Relaxed structures: Co2Sn13

In Co2Sn13, one Sn atom in 26 (site 1 of 7) was replaced by Ge or Pb. All runs used one cell of 30 atoms, in which the atoms and the lattice relaxed.

Co2Sn13 (P-1), relaxed in r2SCAN:
{"group": "P-1", "cell": {"a": 6.858, "b": 6.915, "c": 8.815, "alpha": 68.62, "beta": 88.44, "gamma": 85.22}, "sites": [["Co", "2i", 0.0997, 0.2256, 0.7366], ["Sn", "1a", 0, 0, 0], ["Sn", "2i", 0.0322, 0.5297, 0.829], ["Sn", "2i", 0.2272, 0.912, 0.6682], ["Sn", "2i", 0.2275, 0.4562, 0.4606], ["Sn", "2i", 0.2291, 0.9039, 0.3374], ["Sn", "2i", 0.4075, 0.33, 0.1833], ["Sn", "2i", 0.4358, 0.2094, 0.8647]]}

Co2Sn13 (P-1), relaxed in PBEsol:
{"group": "P-1", "cell": {"a": 6.78, "b": 6.906, "c": 8.761, "alpha": 67.23, "beta": 88.8, "gamma": 85.1}, "sites": [["Co", "2i", 0.1027, 0.2325, 0.7304], ["Sn", "1a", 0, 0, 0], ["Sn", "2i", 0.0657, 0.5287, 0.8322], ["Sn", "2i", 0.2117, 0.9256, 0.3366], ["Sn", "2i", 0.224, 0.4694, 0.4456], ["Sn", "2i", 0.2503, 0.9244, 0.6662], ["Sn", "2i", 0.3954, 0.3462, 0.1673], ["Sn", "2i", 0.4501, 0.2056, 0.8504]]}

Co2Sn13 (P-1), relaxed in HSE06:
{"group": "P-1", "cell": {"a": 6.807, "b": 6.891, "c": 8.768, "alpha": 68.65, "beta": 88.7, "gamma": 85.42}, "sites": [["Co", "2i", 0.1008, 0.2252, 0.7364], ["Sn", "1a", 0, 0, 0], ["Sn", "2i", 0.0388, 0.5292, 0.829], ["Sn", "2i", 0.2261, 0.9055, 0.3386], ["Sn", "2i", 0.2316, 0.914, 0.6681], ["Sn", "2i", 0.2317, 0.456, 0.4611], ["Sn", "2i", 0.406, 0.3331, 0.1806], ["Sn", "2i", 0.4393, 0.2078, 0.8626]]}

Co2Sn13 (P-1), relaxed in HSEsol:
{"group": "P-1", "cell": {"a": 6.715, "b": 6.815, "c": 8.68, "alpha": 68.86, "beta": 88.92, "gamma": 85.59}, "sites": [["Co", "2i", 0.1001, 0.226, 0.7364], ["Sn", "1a", 0, 0, 0], ["Sn", "2i", 0.0367, 0.5299, 0.8288], ["Sn", "2i", 0.2285, 0.9049, 0.3381], ["Sn", "2i", 0.2304, 0.9153, 0.6674], ["Sn", "2i", 0.2338, 0.4553, 0.4635], ["Sn", "2i", 0.4073, 0.3339, 0.1819], ["Sn", "2i", 0.4393, 0.2092, 0.8646]]}

Ge substituting for Sn (site 1 of 7) in Co2Sn13 (P-1), 1 in 26, relaxed in r2SCAN:
{"group": "P-1", "cell": {"a": 8.943, "b": 9.35, "c": 10.088, "alpha": 89.39, "beta": 72.66, "gamma": 73.26}, "sites": [["Co", "2i", 0.2441, 0.9337, 0.0291], ["Co", "2i", 0.2658, 0.4303, 0.5284], ["Ge", "1a", 0, 0, 0], ["Sn", "1g", 0, 0.5, 0.5], ["Sn", "2i", 0.1258, 0.8213, 0.2539], ["Sn", "2i", 0.1376, 0.3234, 0.7549], ["Sn", "2i", 0.1699, 0.6679, 0.687], ["Sn", "2i", 0.1735, 0.1651, 0.1875], ["Sn", "2i", 0.1839, 0.9501, 0.5353], ["Sn", "2i", 0.185, 0.4475, 0.0376], ["Sn", "2i", 0.3237, 0.6794, 0.9002], ["Sn", "2i", 0.3315, 0.0007, 0.7693], ["Sn", "2i", 0.3359, 0.1759, 0.3983], ["Sn", "2i", 0.3399, 0.4924, 0.2616], ["Sn", "2i", 0.461, 0.6563, 0.4238], ["Sn", "2i", 0.4759, 0.1582, 0.9224]]}

Ge substituting for Sn (site 1 of 7) in Co2Sn13 (P-1), 1 in 26, relaxed in PBEsol:
{"group": "P-1", "cell": {"a": 8.803, "b": 9.277, "c": 10.016, "alpha": 88.51, "beta": 72.55, "gamma": 73.66}, "sites": [["Co", "2i", 0.249, 0.9355, 0.0301], ["Co", "2i", 0.2704, 0.4325, 0.5288], ["Ge", "1a", 0, 0, 0], ["Sn", "1g", 0, 0.5, 0.5], ["Sn", "2i", 0.1327, 0.8135, 0.2529], ["Sn", "2i", 0.1453, 0.317, 0.7537], ["Sn", "2i", 0.1707, 0.6611, 0.6969], ["Sn", "2i", 0.1739, 0.4445, 0.0391], ["Sn", "2i", 0.1746, 0.1569, 0.1993], ["Sn", "2i", 0.175, 0.9479, 0.5353], ["Sn", "2i", 0.3268, 0.6772, 0.9119], ["Sn", "2i", 0.3269, 0.9907, 0.7662], ["Sn", "2i", 0.3378, 0.4825, 0.2585], ["Sn", "2i", 0.3417, 0.174, 0.4097], ["Sn", "2i", 0.4533, 0.6563, 0.421], ["Sn", "2i", 0.466, 0.1573, 0.9207]]}

Ge substituting for Sn (site 1 of 7) in Co2Sn13 (P-1), 1 in 26, relaxed in HSE06:
{"group": "P-1", "cell": {"a": 8.92, "b": 9.314, "c": 10.007, "alpha": 89.08, "beta": 72.49, "gamma": 73.28}, "sites": [["Co", "2i", 0.2435, 0.9325, 0.03], ["Co", "2i", 0.2658, 0.4298, 0.5281], ["Ge", "1a", 0, 0, 0], ["Sn", "1g", 0, 0.5, 0.5], ["Sn", "2i", 0.1254, 0.8194, 0.2557], ["Sn", "2i", 0.1389, 0.3211, 0.7548], ["Sn", "2i", 0.1705, 0.6658, 0.6876], ["Sn", "2i", 0.1734, 0.1624, 0.1893], ["Sn", "2i", 0.1832, 0.4464, 0.0377], ["Sn", "2i", 0.1838, 0.9487, 0.5339], ["Sn", "2i", 0.3235, 0.6786, 0.9024], ["Sn", "2i", 0.3322, 0.9996, 0.7703], ["Sn", "2i", 0.3375, 0.1751, 0.3999], ["Sn", "2i", 0.3412, 0.4906, 0.261], ["Sn", "2i", 0.4636, 0.6577, 0.4199], ["Sn", "2i", 0.479, 0.161, 0.9187]]}

Pb substituting for Sn (site 1 of 7) in Co2Sn13 (P-1), 1 in 26, relaxed in r2SCAN:
{"group": "P-1", "cell": {"a": 9.048, "b": 9.319, "c": 10.141, "alpha": 89.51, "beta": 72.03, "gamma": 73.93}, "sites": [["Co", "2i", 0.262, 0.4315, 0.5326], ["Co", "2i", 0.2699, 0.9302, 0.0315], ["Pb", "1a", 0, 0, 0], ["Sn", "1g", 0, 0.5, 0.5], ["Sn", "2i", 0.1336, 0.3175, 0.7559], ["Sn", "2i", 0.1397, 0.8184, 0.2562], ["Sn", "2i", 0.1703, 0.6621, 0.699], ["Sn", "2i", 0.1723, 0.1627, 0.198], ["Sn", "2i", 0.1824, 0.946, 0.542], ["Sn", "2i", 0.1833, 0.4475, 0.0405], ["Sn", "2i", 0.3289, 0.1764, 0.4072], ["Sn", "2i", 0.335, 0.6754, 0.9047], ["Sn", "2i", 0.3369, 0.4942, 0.2667], ["Sn", "2i", 0.3426, 0.991, 0.7624], ["Sn", "2i", 0.4565, 0.1557, 0.9291], ["Sn", "2i", 0.4607, 0.6558, 0.4296]]}

Pb substituting for Sn (site 1 of 7) in Co2Sn13 (P-1), 1 in 26, relaxed in PBEsol:
{"group": "P-1", "cell": {"a": 8.859, "b": 9.254, "c": 10.071, "alpha": 88.98, "beta": 72.07, "gamma": 74.8}, "sites": [["Co", "2i", 0.268, 0.4306, 0.5343], ["Co", "2i", 0.2756, 0.9293, 0.0335], ["Pb", "1a", 0, 0, 0], ["Sn", "1g", 0, 0.5, 0.5], ["Sn", "2i", 0.1473, 0.3016, 0.7542], ["Sn", "2i", 0.1532, 0.8024, 0.2543], ["Sn", "2i", 0.1661, 0.6465, 0.7167], ["Sn", "2i", 0.1664, 0.9395, 0.5476], ["Sn", "2i", 0.168, 0.4413, 0.0457], ["Sn", "2i", 0.1682, 0.1475, 0.2154], ["Sn", "2i", 0.33, 0.1706, 0.4234], ["Sn", "2i", 0.3363, 0.6699, 0.9207], ["Sn", "2i", 0.3364, 0.4754, 0.2642], ["Sn", "2i", 0.3422, 0.9727, 0.7603], ["Sn", "2i", 0.4428, 0.1547, 0.9315], ["Sn", "2i", 0.4463, 0.6545, 0.4324]]}

Pb substituting for Sn (site 1 of 7) in Co2Sn13 (P-1), 1 in 26, relaxed in HSE06:
{"group": "P-1", "cell": {"a": 8.998, "b": 9.283, "c": 10.083, "alpha": 89.34, "beta": 71.81, "gamma": 74.09}, "sites": [["Co", "2i", 0.2623, 0.4304, 0.533], ["Co", "2i", 0.2701, 0.9294, 0.0317], ["Pb", "1a", 0, 0, 0], ["Sn", "1g", 0, 0.5, 0.5], ["Sn", "2i", 0.1366, 0.3128, 0.7555], ["Sn", "2i", 0.1428, 0.8134, 0.2554], ["Sn", "2i", 0.1693, 0.6573, 0.7034], ["Sn", "2i", 0.1716, 0.1581, 0.2021], ["Sn", "2i", 0.1788, 0.9443, 0.5428], ["Sn", "2i", 0.1801, 0.4458, 0.0413], ["Sn", "2i", 0.3287, 0.1748, 0.4108], ["Sn", "2i", 0.335, 0.6739, 0.9081], ["Sn", "2i", 0.3383, 0.4903, 0.2669], ["Sn", "2i", 0.3439, 0.9871, 0.7625], ["Sn", "2i", 0.456, 0.157, 0.9277], ["Sn", "2i", 0.4602, 0.6573, 0.4284]]}

Pb substituting for Sn (site 1 of 7) in Co2Sn13 (P-1), 1 in 26, relaxed in HSEsol:
{"group": "P-1", "cell": {"a": 8.928, "b": 9.181, "c": 9.935, "alpha": 89.1, "beta": 71.67, "gamma": 73.97}, "sites": [["Co", "2i", 0.2621, 0.431, 0.5331], ["Co", "2i", 0.2697, 0.9304, 0.0316], ["Pb", "1a", 0, 0, 0], ["Sn", "1g", 0, 0.5, 0.5], ["Sn", "2i", 0.134, 0.3149, 0.7576], ["Sn", "2i", 0.1401, 0.8159, 0.2574], ["Sn", "2i", 0.1704, 0.6593, 0.7016], ["Sn", "2i", 0.1721, 0.1604, 0.2003], ["Sn", "2i", 0.1801, 0.9441, 0.541], ["Sn", "2i", 0.1815, 0.4457, 0.0394], ["Sn", "2i", 0.3294, 0.1757, 0.4102], ["Sn", "2i", 0.3358, 0.6749, 0.9077], ["Sn", "2i", 0.3378, 0.4924, 0.2663], ["Sn", "2i", 0.3433, 0.9893, 0.7618], ["Sn", "2i", 0.4592, 0.1573, 0.9249], ["Sn", "2i", 0.4637, 0.6578, 0.4252]]}
